Relaxed structures: In5PAs4

Biaxial strain was applied to In5PAs4 in the (001) plane. Positive strain is tensile. The atoms and the rest of the lattice relaxed, so that the only stress is the imposed one.

In5PAs4 (I-4m2), relaxed in rev-vdW-DF2 (VASP):
{"group": "I-4m2", "cell": {"a": 4.324, "c": 30.449}, "sites": [["As", "4e", 0, 0, 0.0978], ["As", "4e", 0, 0, 0.3008], ["In", "2d", 0, 0.5, 0.75], ["In", "4f", 0, 0.5, 0.1485], ["In", "4f", 0, 0.5, 0.5472], ["P", "2b", 0, 0, 0.5]]}

In5PAs4 (I-4m2), relaxed in SOGGA11 (VASP):
{"group": "I-4m2", "cell": {"a": 4.325, "c": 30.387}, "sites": [["As", "4e", 0, 0, 0.0978], ["As", "4e", 0, 0, 0.3007], ["In", "2d", 0, 0.5, 0.75], ["In", "4f", 0, 0.5, 0.1485], ["In", "4f", 0, 0.5, 0.5472], ["P", "2b", 0, 0, 0.5]]}

In5PAs4 (I-4m2), -1.2% biaxial strain in the (001) plane, relaxed in r2SCAN (our DFT code):
{"group": "I-4m2", "cell": {"a": 4.243, "c": 30.679}, "sites": [["As", "4e", 0, 0, 0.098], ["As", "4e", 0, 0, 0.3007], ["In", "2d", 0, 0.5, 0.75], ["In", "4f", 0, 0.5, 0.1486], ["In", "4f", 0, 0.5, 0.5474], ["P", "2b", 0, 0, 0.5]]}

In5PAs4 (I-4m2), -1.2% biaxial strain in the (001) plane, relaxed in PBEsol (our DFT code):
{"group": "I-4m2", "cell": {"a": 4.229, "c": 30.548}, "sites": [["As", "4e", 0, 0, 0.098], ["As", "4e", 0, 0, 0.3007], ["In", "2d", 0, 0.5, 0.75], ["In", "4f", 0, 0.5, 0.1486], ["In", "4f", 0, 0.5, 0.5473], ["P", "2b", 0, 0, 0.5]]}

In5PAs4 (I-4m2), -1.2% biaxial strain in the (001) plane, relaxed in SOGGA11 (VASP):
{"group": "I-4m2", "cell": {"a": 4.273, "c": 30.875}, "sites": [["As", "4e", 0, 0, 0.0979], ["As", "4e", 0, 0, 0.3007], ["In", "2d", 0, 0.5, 0.75], ["In", "4f", 0, 0.5, 0.1485], ["In", "4f", 0, 0.5, 0.5473], ["P", "2b", 0, 0, 0.5]]}

In5PAs4 (I-4m2), -1.2% biaxial strain in the (001) plane, relaxed in LDA (CP2K):
{"group": "I-4m2", "cell": {"a": 4.202, "c": 30.347}, "sites": [["As", "4e", 0, 0, 0.098], ["As", "4e", 0, 0, 0.3007], ["In", "2d", 0, 0.5, 0.75], ["In", "4f", 0, 0.5, 0.1486], ["In", "4f", 0, 0.5, 0.5473], ["P", "2b", 0, 0, 0.5]]}

In5PAs4 (I-4m2), +1.2% biaxial strain in the (001) plane, relaxed in r2SCAN (our DFT code):
{"group": "I-4m2", "cell": {"a": 4.346, "c": 29.886}, "sites": [["As", "4e", 0, 0, 0.0979], ["As", "4e", 0, 0, 0.3007], ["In", "2d", 0, 0.5, 0.75], ["In", "4f", 0, 0.5, 0.1486], ["In", "4f", 0, 0.5, 0.5474], ["P", "2b", 0, 0, 0.5]]}

In5PAs4 (I-4m2), +1.2% biaxial strain in the (001) plane, relaxed in PBEsol (our DFT code):
{"group": "I-4m2", "cell": {"a": 4.332, "c": 29.728}, "sites": [["As", "4e", 0, 0, 0.0979], ["As", "4e", 0, 0, 0.3007], ["In", "2d", 0, 0.5, 0.75], ["In", "4f", 0, 0.5, 0.1485], ["In", "4f", 0, 0.5, 0.5472], ["P", "2b", 0, 0, 0.5]]}

In5PAs4 (I-4m2), +1.2% biaxial strain in the (001) plane, relaxed in SOGGA11 (VASP):
{"group": "I-4m2", "cell": {"a": 4.377, "c": 29.882}, "sites": [["As", "4e", 0, 0, 0.0977], ["As", "4e", 0, 0, 0.3008], ["In", "2d", 0, 0.5, 0.75], ["In", "4f", 0, 0.5, 0.1484], ["In", "4f", 0, 0.5, 0.5471], ["P", "2b", 0, 0, 0.5]]}

In5PAs4 (I-4m2), +1.2% biaxial strain in the (001) plane, relaxed in LDA (CP2K):
{"group": "I-4m2", "cell": {"a": 4.304, "c": 29.53}, "sites": [["As", "4e", 0, 0, 0.0979], ["As", "4e", 0, 0, 0.3007], ["In", "2d", 0, 0.5, 0.75], ["In", "4f", 0, 0.5, 0.1485], ["In", "4f", 0, 0.5, 0.5473], ["P", "2b", 0, 0, 0.5]]}

In5PAs4 (I-4m2), +2.4% biaxial strain in the (001) plane, relaxed in r2SCAN (our DFT code):
{"group": "I-4m2", "cell": {"a": 4.397, "c": 29.479}, "sites": [["As", "4e", 0, 0, 0.0979], ["As", "4e", 0, 0, 0.3007], ["In", "2d", 0, 0.5, 0.75], ["In", "4f", 0, 0.5, 0.1485], ["In", "4f", 0, 0.5, 0.5473], ["P", "2b", 0, 0, 0.5]]}

In5PAs4 (I-4m2), +2.4% biaxial strain in the (001) plane, relaxed in PBEsol (our DFT code):
{"group": "I-4m2", "cell": {"a": 4.383, "c": 29.308}, "sites": [["As", "4e", 0, 0, 0.0978], ["As", "4e", 0, 0, 0.3008], ["In", "2d", 0, 0.5, 0.75], ["In", "4f", 0, 0.5, 0.1485], ["In", "4f", 0, 0.5, 0.5472], ["P", "2b", 0, 0, 0.5]]}

In5PAs4 (I-4m2), +2.4% biaxial strain in the (001) plane, relaxed in rev-vdW-DF2 (VASP):
{"group": "I-4m2", "cell": {"a": 4.427, "c": 29.609}, "sites": [["As", "4e", 0, 0, 0.0977], ["As", "4e", 0, 0, 0.3008], ["In", "2d", 0, 0.5, 0.75], ["In", "4f", 0, 0.5, 0.1484], ["In", "4f", 0, 0.5, 0.5471], ["P", "2b", 0, 0, 0.5]]}

In5PAs4 (I-4m2), +2.4% biaxial strain in the (001) plane, relaxed in SOGGA11 (VASP):
{"group": "I-4m2", "cell": {"a": 4.429, "c": 29.346}, "sites": [["As", "4e", 0, 0, 0.0976], ["As", "4e", 0, 0, 0.3008], ["In", "2d", 0, 0.5, 0.75], ["In", "4f", 0, 0.5, 0.1483], ["In", "4f", 0, 0.5, 0.547], ["P", "2b", 0, 0, 0.5]]}

In5PAs4 (I-4m2), +2.4% biaxial strain in the (001) plane, relaxed in LDA (CP2K):
{"group": "I-4m2", "cell": {"a": 4.355, "c": 29.112}, "sites": [["As", "4e", 0, 0, 0.0978], ["As", "4e", 0, 0, 0.3008], ["In", "2d", 0, 0.5, 0.75], ["In", "4f", 0, 0.5, 0.1485], ["In", "4f", 0, 0.5, 0.5472], ["P", "2b", 0, 0, 0.5]]}

In5PAs4 (I-4m2), +2.4% biaxial strain in the (001) plane, other dimensions held, relaxed in r2SCAN (our DFT code):
{"group": "I-4m2", "cell": {"a": 4.397, "c": 30.287}, "sites": [["As", "4e", 0, 0, 0.098], ["As", "4e", 0, 0, 0.3007], ["In", "2d", 0, 0.5, 0.75], ["In", "4f", 0, 0.5, 0.1486], ["In", "4f", 0, 0.5, 0.5474], ["P", "2b", 0, 0, 0.5]]}

In5PAs4 (I-4m2), +2.4% biaxial strain in the (001) plane, other dimensions held, relaxed in PBEsol (our DFT code):
{"group": "I-4m2", "cell": {"a": 4.383, "c": 30.145}, "sites": [["As", "4e", 0, 0, 0.0979], ["As", "4e", 0, 0, 0.3007], ["In", "2d", 0, 0.5, 0.75], ["In", "4f", 0, 0.5, 0.1485], ["In", "4f", 0, 0.5, 0.5473], ["P", "2b", 0, 0, 0.5]]}

In5PAs4 (I-4m2), +2.4% biaxial strain in the (001) plane, other dimensions held, relaxed in LDA (CP2K):
{"group": "I-4m2", "cell": {"a": 4.355, "c": 29.947}, "sites": [["As", "4e", 0, 0, 0.0979], ["As", "4e", 0, 0, 0.3007], ["In", "2d", 0, 0.5, 0.75], ["In", "4f", 0, 0.5, 0.1485], ["In", "4f", 0, 0.5, 0.5473], ["P", "2b", 0, 0, 0.5]]}
